Relaxed structures: HfMo3Se2Te6

A uniaxial stress strained HfMo3Se2Te6 along [0001]. Positive strain is tensile. The atoms and the rest of the lattice relaxed, so that the only stress is the imposed one.

HfMo3Se2Te6 (P3m1), relaxed in rev-vdW-DF2 (Quantum ESPRESSO):
{"group": "P3m1", "cell": {"a": 3.558, "c": 27.663}, "sites": [["Hf", "1b", "1/3", "2/3", 0.6348], ["Mo", "1b", "1/3", "2/3", 0.1168], ["Mo", "1c", "2/3", "1/3", 0.3715], ["Mo", "1c", "2/3", "1/3", 0.8785], ["Se", "1c", "2/3", "1/3", 0.06], ["Se", "1c", "2/3", "1/3", 0.6941], ["Te", "1b", "1/3", "2/3", 0.3061], ["Te", "1b", "1/3", "2/3", 0.4372], ["Te", "1b", "1/3", "2/3", 0.8129], ["Te", "1b", "1/3", "2/3", 0.9439], ["Te", "1c", "2/3", "1/3", 0.183], ["Te", "1c", "2/3", "1/3", 0.5612]]}

HfMo3Se2Te6 (P3m1), -2.4% uniaxial strain along [0001], relaxed in r2SCAN+rVV10 (VASP):
{"group": "P3m1", "cell": {"a": 3.579, "c": 27.133}, "sites": [["Hf", "1b", "1/3", "2/3", 0.6347], ["Mo", "1b", "1/3", "2/3", 0.1167], ["Mo", "1c", "2/3", "1/3", 0.3718], ["Mo", "1c", "2/3", "1/3", 0.8783], ["Se", "1c", "2/3", "1/3", 0.0596], ["Se", "1c", "2/3", "1/3", 0.6942], ["Te", "1b", "1/3", "2/3", 0.3063], ["Te", "1b", "1/3", "2/3", 0.4375], ["Te", "1b", "1/3", "2/3", 0.8126], ["Te", "1b", "1/3", "2/3", 0.9437], ["Te", "1c", "2/3", "1/3", 0.1829], ["Te", "1c", "2/3", "1/3", 0.5617]]}

HfMo3Se2Te6 (P3m1), -2.4% uniaxial strain along [0001], relaxed in rev-vdW-DF2 (Quantum ESPRESSO):
{"group": "P3m1", "cell": {"a": 3.567, "c": 26.979}, "sites": [["Hf", "1b", "1/3", "2/3", 0.6348], ["Mo", "1b", "1/3", "2/3", 0.1168], ["Mo", "1c", "2/3", "1/3", 0.3714], ["Mo", "1c", "2/3", "1/3", 0.8785], ["Se", "1c", "2/3", "1/3", 0.0589], ["Se", "1c", "2/3", "1/3", 0.6953], ["Te", "1b", "1/3", "2/3", 0.3047], ["Te", "1b", "1/3", "2/3", 0.4385], ["Te", "1b", "1/3", "2/3", 0.8115], ["Te", "1b", "1/3", "2/3", 0.9451], ["Te", "1c", "2/3", "1/3", 0.1844], ["Te", "1c", "2/3", "1/3", 0.5599]]}

HfMo3Se2Te6 (P3m1), -1.2% uniaxial strain along [0001], relaxed in r2SCAN+rVV10 (VASP):
{"group": "P3m1", "cell": {"a": 3.574, "c": 27.466}, "sites": [["Hf", "1b", "1/3", "2/3", 0.6347], ["Mo", "1b", "1/3", "2/3", 0.1166], ["Mo", "1c", "2/3", "1/3", 0.3717], ["Mo", "1c", "2/3", "1/3", 0.8783], ["Se", "1c", "2/3", "1/3", 0.06], ["Se", "1c", "2/3", "1/3", 0.6937], ["Te", "1b", "1/3", "2/3", 0.3069], ["Te", "1b", "1/3", "2/3", 0.4369], ["Te", "1b", "1/3", "2/3", 0.8133], ["Te", "1b", "1/3", "2/3", 0.9431], ["Te", "1c", "2/3", "1/3", 0.1822], ["Te", "1c", "2/3", "1/3", 0.5624]]}

HfMo3Se2Te6 (P3m1), -1.2% uniaxial strain along [0001], relaxed in rev-vdW-DF2 (Quantum ESPRESSO):
{"group": "P3m1", "cell": {"a": 3.562, "c": 27.311}, "sites": [["Hf", "1b", "1/3", "2/3", 0.6348], ["Mo", "1b", "1/3", "2/3", 0.1168], ["Mo", "1c", "2/3", "1/3", 0.3714], ["Mo", "1c", "2/3", "1/3", 0.8785], ["Se", "1c", "2/3", "1/3", 0.0595], ["Se", "1c", "2/3", "1/3", 0.6948], ["Te", "1b", "1/3", "2/3", 0.3054], ["Te", "1b", "1/3", "2/3", 0.4379], ["Te", "1b", "1/3", "2/3", 0.8122], ["Te", "1b", "1/3", "2/3", 0.9445], ["Te", "1c", "2/3", "1/3", 0.1837], ["Te", "1c", "2/3", "1/3", 0.5605]]}

HfMo3Se2Te6 (P3m1), +1.2% uniaxial strain along [0001], relaxed in r2SCAN+rVV10 (VASP):
{"group": "P3m1", "cell": {"a": 3.566, "c": 28.133}, "sites": [["Hf", "1b", "1/3", "2/3", 0.6349], ["Mo", "1b", "1/3", "2/3", 0.1165], ["Mo", "1c", "2/3", "1/3", 0.3718], ["Mo", "1c", "2/3", "1/3", 0.8783], ["Se", "1c", "2/3", "1/3", 0.0611], ["Se", "1c", "2/3", "1/3", 0.6926], ["Te", "1b", "1/3", "2/3", 0.3082], ["Te", "1b", "1/3", "2/3", 0.4356], ["Te", "1b", "1/3", "2/3", 0.8146], ["Te", "1b", "1/3", "2/3", 0.9419], ["Te", "1c", "2/3", "1/3", 0.1808], ["Te", "1c", "2/3", "1/3", 0.5637]]}

HfMo3Se2Te6 (P3m1), +1.2% uniaxial strain along [0001], relaxed in rev-vdW-DF2 (Quantum ESPRESSO):
{"group": "P3m1", "cell": {"a": 3.555, "c": 27.974}, "sites": [["Hf", "1b", "1/3", "2/3", 0.6348], ["Mo", "1b", "1/3", "2/3", 0.1168], ["Mo", "1c", "2/3", "1/3", 0.3715], ["Mo", "1c", "2/3", "1/3", 0.8785], ["Se", "1c", "2/3", "1/3", 0.0606], ["Se", "1c", "2/3", "1/3", 0.6935], ["Te", "1b", "1/3", "2/3", 0.3067], ["Te", "1b", "1/3", "2/3", 0.4366], ["Te", "1b", "1/3", "2/3", 0.8135], ["Te", "1b", "1/3", "2/3", 0.9433], ["Te", "1c", "2/3", "1/3", 0.1824], ["Te", "1c", "2/3", "1/3", 0.5618]]}

HfMo3Se2Te6 (P3m1), +2.4% uniaxial strain along [0001], relaxed in r2SCAN+rVV10 (VASP):
{"group": "P3m1", "cell": {"a": 3.563, "c": 28.467}, "sites": [["Hf", "1b", "1/3", "2/3", 0.635], ["Mo", "1b", "1/3", "2/3", 0.1164], ["Mo", "1c", "2/3", "1/3", 0.3719], ["Mo", "1c", "2/3", "1/3", 0.8782], ["Se", "1c", "2/3", "1/3", 0.0615], ["Se", "1c", "2/3", "1/3", 0.6921], ["Te", "1b", "1/3", "2/3", 0.309], ["Te", "1b", "1/3", "2/3", 0.435], ["Te", "1b", "1/3", "2/3", 0.8152], ["Te", "1b", "1/3", "2/3", 0.9412], ["Te", "1c", "2/3", "1/3", 0.18], ["Te", "1c", "2/3", "1/3", 0.5645]]}

HfMo3Se2Te6 (P3m1), +2.4% uniaxial strain along [0001], relaxed in rev-vdW-DF2 (Quantum ESPRESSO):
{"group": "P3m1", "cell": {"a": 3.552, "c": 28.306}, "sites": [["Hf", "1b", "1/3", "2/3", 0.6355], ["Mo", "1b", "1/3", "2/3", 0.1165], ["Mo", "1c", "2/3", "1/3", 0.3714], ["Mo", "1c", "2/3", "1/3", 0.8783], ["Se", "1c", "2/3", "1/3", 0.0608], ["Se", "1c", "2/3", "1/3", 0.6936], ["Te", "1b", "1/3", "2/3", 0.3072], ["Te", "1b", "1/3", "2/3", 0.4358], ["Te", "1b", "1/3", "2/3", 0.814], ["Te", "1b", "1/3", "2/3", 0.9425], ["Te", "1c", "2/3", "1/3", 0.1814], ["Te", "1c", "2/3", "1/3", 0.5631]]}

HfMo3Se2Te6 (P3m1), +2.4% uniaxial strain along [0001], other dimensions held, relaxed in r2SCAN+rVV10 (VASP):
{"group": "P3m1", "cell": {"a": 3.57, "c": 28.467}, "sites": [["Hf", "1b", "1/3", "2/3", 0.6351], ["Mo", "1b", "1/3", "2/3", 0.1163], ["Mo", "1c", "2/3", "1/3", 0.3719], ["Mo", "1c", "2/3", "1/3", 0.8783], ["Se", "1c", "2/3", "1/3", 0.0614], ["Se", "1c", "2/3", "1/3", 0.6921], ["Te", "1b", "1/3", "2/3", 0.309], ["Te", "1b", "1/3", "2/3", 0.4349], ["Te", "1b", "1/3", "2/3", 0.8154], ["Te", "1b", "1/3", "2/3", 0.9412], ["Te", "1c", "2/3", "1/3", 0.1797], ["Te", "1c", "2/3", "1/3", 0.5647]]}

HfMo3Se2Te6 (P3m1), +2.4% uniaxial strain along [0001], other dimensions held, relaxed in rev-vdW-DF2 (Quantum ESPRESSO):
{"group": "P3m1", "cell": {"a": 3.559, "c": 28.306}, "sites": [["Hf", "1b", "1/3", "2/3", 0.6355], ["Mo", "1b", "1/3", "2/3", 0.1165], ["Mo", "1c", "2/3", "1/3", 0.3714], ["Mo", "1c", "2/3", "1/3", 0.8783], ["Se", "1c", "2/3", "1/3", 0.0609], ["Se", "1c", "2/3", "1/3", 0.6935], ["Te", "1b", "1/3", "2/3", 0.3073], ["Te", "1b", "1/3", "2/3", 0.4357], ["Te", "1b", "1/3", "2/3", 0.8141], ["Te", "1b", "1/3", "2/3", 0.9424], ["Te", "1c", "2/3", "1/3", 0.1813], ["Te", "1c", "2/3", "1/3", 0.5632]]}
